Relaxed structures: WP

Films of WP with (110) faces were cut to different thicknesses. Each has the bulk's composition, and bare surfaces. The in-plane lattice was held at the bulk's, and all atoms relaxed.

The (110) surface of WP (Pnma), 4.2 Å film, relaxed in r2SCAN:
12
Lattice="6.6062 0 0 0 6.2039 0 0 0 16.8293" pbc="T T F"
P 4.924 5.975 6.35
P 2.284 3.519 7.273
W 0.48 5.255 7.267
P 5.998 2.574 7.364
W 3.789 1.566 7.475
W 4.521 4.357 8.261
W 1.193 1.255 8.569
W 1.924 4.668 9.355
P 6.322 5.676 9.466
P 3.43 0.417 9.556
W 5.234 2.153 9.562
P 0.79 2.873 10.479

The (110) surface of WP (Pnma), 4.2 Å film, relaxed in PBEsol:
12
Lattice="6.5423 0 0 0 6.2201 0 0 0 16.8293" pbc="T T F"
P 4.873 6.01 6.39
P 2.24 3.516 7.278
W 0.456 5.236 7.271
P 5.967 2.598 7.362
W 3.735 1.591 7.481
W 4.471 4.356 8.261
W 1.187 1.246 8.569
W 1.923 4.701 9.348
P 6.234 5.708 9.467
P 3.418 0.406 9.551
W 5.202 2.126 9.558
P 0.785 2.9 10.439

The (110) surface of WP (Pnma), 5.6 Å film, relaxed in r2SCAN:
16
Lattice="6.6062 0 0 0 6.2039 0 0 0 18.2327" pbc="T T F"
P 5.001 6.088 6.376
W 3.845 1.831 7.154
W 0.259 5.003 7.269
P 6.099 2.541 7.456
P 2.296 3.623 7.541
W 4.568 4.238 8.454
W 1.328 1.23 8.568
P 3.593 0.317 8.873
P 6.227 5.887 9.36
W 1.886 4.974 9.665
W 5.252 1.966 9.779
P 0.917 2.581 10.692
P 3.721 3.663 10.777
W 2.954 1.201 10.964
W 5.975 4.373 11.079
P 4.818 0.115 11.857

The (110) surface of WP (Pnma), 5.6 Å film, relaxed in PBEsol:
16
Lattice="6.5423 0 0 0 6.2201 0 0 0 18.2327" pbc="T T F"
P 4.944 6.127 6.433
W 3.79 1.838 7.177
W 0.254 4.999 7.282
P 6.052 2.543 7.453
P 2.256 3.627 7.59
W 4.533 4.25 8.459
W 1.326 1.237 8.56
P 3.574 0.293 8.872
P 6.15 5.927 9.361
W 1.857 4.983 9.673
W 5.192 1.97 9.774
P 0.927 2.593 10.643
P 3.673 3.677 10.78
W 2.929 1.221 10.951
W 5.935 4.382 11.056
P 4.78 0.093 11.8

The (110) surface of WP (Pnma), 7.0 Å film, relaxed in r2SCAN:
20
Lattice="6.6062 0 0 0 6.2039 0 0 0 19.6362" pbc="T T F"
P 4.959 6.039 6.389
W 3.754 1.774 7.198
W 0.28 5.048 7.276
P 6.039 2.504 7.428
P 2.307 3.672 7.549
W 1.34 1.203 8.401
W 4.579 4.238 8.453
P 3.615 0.325 8.976
P 6.296 5.826 9.381
W 5.333 1.922 9.782
W 1.987 5.024 9.854
P 1.024 2.724 10.255
P 3.706 3.427 10.66
W 2.741 1.136 11.183
W 5.98 4.305 11.235
P 5.013 0.57 12.087
P 1.281 5.606 12.208
W 0.434 1.946 12.36
W 3.566 4.876 12.438
P 2.361 2.937 13.247

The (110) surface of WP (Pnma), 7.0 Å film, relaxed in PBEsol:
20
Lattice="6.5423 0 0 0 6.2201 0 0 0 19.6362" pbc="T T F"
P 4.889 6.075 6.465
W 3.712 1.793 7.222
W 0.272 5.047 7.305
P 6.003 2.516 7.435
P 2.257 3.663 7.619
W 1.332 1.196 8.421
W 4.539 4.247 8.471
P 3.611 0.305 8.971
P 6.209 5.863 9.403
W 5.288 1.931 9.786
W 1.962 5.041 9.85
P 1.041 2.753 10.233
P 3.638 3.415 10.665
W 2.71 1.137 11.165
W 5.917 4.306 11.215
P 4.992 0.553 12.017
P 1.246 5.626 12.201
W 0.435 1.937 12.331
W 3.537 4.903 12.414
P 2.36 2.965 13.171

The (110) surface of WP (Pnma), 8.4 Å film, relaxed in r2SCAN:
24
Lattice="6.6062 0 0 0 6.2039 0 0 0 21.0396" pbc="T T F"
P 4.947 6.043 6.356
W 3.761 1.785 7.193
W 0.296 5.076 7.238
P 6.045 2.565 7.392
P 2.293 3.674 7.531
W 1.3 1.206 8.391
W 4.535 4.255 8.423
P 3.577 0.345 8.97
P 6.259 5.807 9.334
W 5.351 1.944 9.747
W 1.944 5.021 9.815
P 1.06 2.686 10.347
P 3.76 3.518 10.693
W 2.876 1.183 11.225
W 6.075 4.26 11.293
P 5.168 0.397 11.705
P 1.243 5.859 12.07
W 0.286 1.949 12.617
W 3.52 4.998 12.649
P 2.527 2.53 13.509
P 5.382 3.638 13.647
W 4.525 1.128 13.801
W 1.06 4.419 13.846
P 6.48 0.161 14.684

The (110) surface of WP (Pnma), 8.4 Å film, relaxed in PBEsol:
24
Lattice="6.5423 0 0 0 6.2201 0 0 0 21.0396" pbc="T T F"
P 4.883 6.082 6.449
W 3.72 1.807 7.223
W 0.292 5.073 7.275
P 6.013 2.575 7.419
P 2.251 3.671 7.614
W 1.309 1.211 8.422
W 4.511 4.264 8.464
P 3.584 0.321 8.963
P 6.189 5.847 9.358
W 5.306 1.948 9.767
W 1.933 5.042 9.834
P 1.084 2.717 10.33
P 3.69 3.503 10.71
W 2.841 1.178 11.205
W 6.01 4.272 11.273
P 5.127 0.373 11.681
P 1.189 5.899 12.077
W 0.263 1.956 12.575
W 3.464 5.009 12.617
P 2.523 2.549 13.425
P 5.303 3.645 13.621
W 4.482 1.147 13.765
W 1.054 4.413 13.816
P 6.433 0.138 14.59
